Crystal record: BaAlBr6 (Fm-3m)

BaAlBr6 was modelled from CaAlF6 (Fm-3m) by replacing F by Br, then replacing Ca by Ba.

r2SCAN: meta-GGA DFT (VASP), gave the structure
PBEsol: plane-wave DFT (GPAW), relaxed for itself
MACE-MPA-0: machine-learned potential, relaxed for itself

Computing times, on virtual CPUs of a shared Intel Xeon server
Method | k-points | One run
r2SCAN (VASP) | 6×6×6 | not given
r2SCAN (GPAW) | 6×6×6 | 3.3 min on 4 CPUs
PBEsol (GPAW) | 6×6×6 | 2 min on 2 CPUs
rSCAN (VASP) | 6×6×6 | not given
r2SCAN-L (VASP) | 6×6×6 | not given
MACE-MPA-0 | n/a | under 1 s on 1 CPU
One run is the wall time to compute the 8-atom cell from scratch, at fixed geometry with those k-points, plus any analysis of its bands, orbitals and charges, which differs between methods.

A machine-learned potential finds that this structure, once disturbed, distorts and gains at least 85 meV per atom. The formation energy's elemental references include the Br2 molecule. The density of states is a broadened average over interpolated bands, and can be 20% or more from the value at the Fermi level itself.

The crystal is cubic (Fm-3m). Its primitive cell in extended XYZ format, in Å:
8
Lattice="0 5.6578 5.6578 5.6578 0 5.6578 5.6578 5.6578 0" pbc="T T T"
Br 3.181 5.658 5.658
Br 8.135 5.658 5.658
Br 5.658 3.181 5.658
Br 5.658 8.135 5.658
Br 5.658 5.658 3.181
Br 5.658 5.658 8.135
Al 5.658 5.658 5.658
Ba 0 0 0

Property | r2SCAN | PBEsol | MACE-MPA-0
Formation energy (eV/atom) | −1.470 | −1.326 | −1.368
Volume per atom (Å³) | 45.28 | 44.31 | 47.67
Bulk modulus (GPa) | n/a | n/a | 17
Density of states at E_F (states/eV per atom) | 1.35 | 1.29 | n/a

It has no band gap in r2SCAN, and the states at the Fermi level are mainly Br p. The hybrid HSE06 in the program VASP has no result, as it failed a test of convergence. The hybrid HSEsol in the program VASP has no result, as it failed a test of convergence.

At 0 K, local-orbital AM05 in the program SIESTA finds it unstable, with imaginary vibration at the zone centre (down to 25i cm⁻¹).